Relaxed structures: Cu7Zn

A uniaxial stress strained Cu7Zn along [100]. Positive strain is tensile. Indices refer to the conventional cell of the ordered crystal (P2/m). On the cubic axes of the simpler crystal in which Cu and Zn aren't told apart, [100] is of the type <211>. The atoms and the rest of the lattice relaxed, so that the only stress is the imposed one.

Cu7Zn (P2/m), -1% uniaxial strain along [100], relaxed in PBEsol:
{"group": "P2/m", "cell": {"a": 4.346, "b": 2.556, "c": 8.438, "beta": 100.69}, "sites": [["Cu", "1a", 0, 0, 0], ["Cu", "1f", 0, 0.5, 0.5], ["Cu", "1g", 0.5, 0, 0.5], ["Cu", "2m", 0.2486, 0, 0.747], ["Cu", "2n", 0.2489, 0.5, 0.2523], ["Zn", "1e", 0.5, 0.5, 0]]}

Cu7Zn (P2/m), -2% uniaxial strain along [100], relaxed in PBEsol:
{"group": "P2/m", "cell": {"a": 4.301, "b": 2.571, "c": 8.468, "beta": 101.19}, "sites": [["Cu", "1a", 0, 0, 0], ["Cu", "1f", 0, 0.5, 0.5], ["Cu", "1g", 0.5, 0, 0.5], ["Cu", "2m", 0.249, 0, 0.7469], ["Cu", "2n", 0.2487, 0.5, 0.2523], ["Zn", "1e", 0.5, 0.5, 0]]}

Cu7Zn (P2/m), -3% uniaxial strain along [100], relaxed in PBEsol:
{"group": "P2/m", "cell": {"a": 4.257, "b": 2.593, "c": 8.49, "beta": 101.84}, "sites": [["Cu", "1a", 0, 0, 0], ["Cu", "1f", 0, 0.5, 0.5], ["Cu", "1g", 0.5, 0, 0.5], ["Cu", "2m", 0.2493, 0, 0.7468], ["Cu", "2n", 0.2485, 0.5, 0.2522], ["Zn", "1e", 0.5, 0.5, 0]]}

Cu7Zn (P2/m), -3% uniaxial strain along [100], other dimensions held, relaxed in PBEsol:
{"group": "P2/m", "cell": {"a": 4.258, "b": 2.545, "c": 8.403, "beta": 100.11}, "sites": [["Cu", "1a", 0, 0, 0], ["Cu", "1f", 0, 0.5, 0.5], ["Cu", "1g", 0.5, 0, 0.5], ["Cu", "2m", 0.2486, 0, 0.747], ["Cu", "2n", 0.2493, 0.5, 0.2522], ["Zn", "1e", 0.5, 0.5, 0]]}
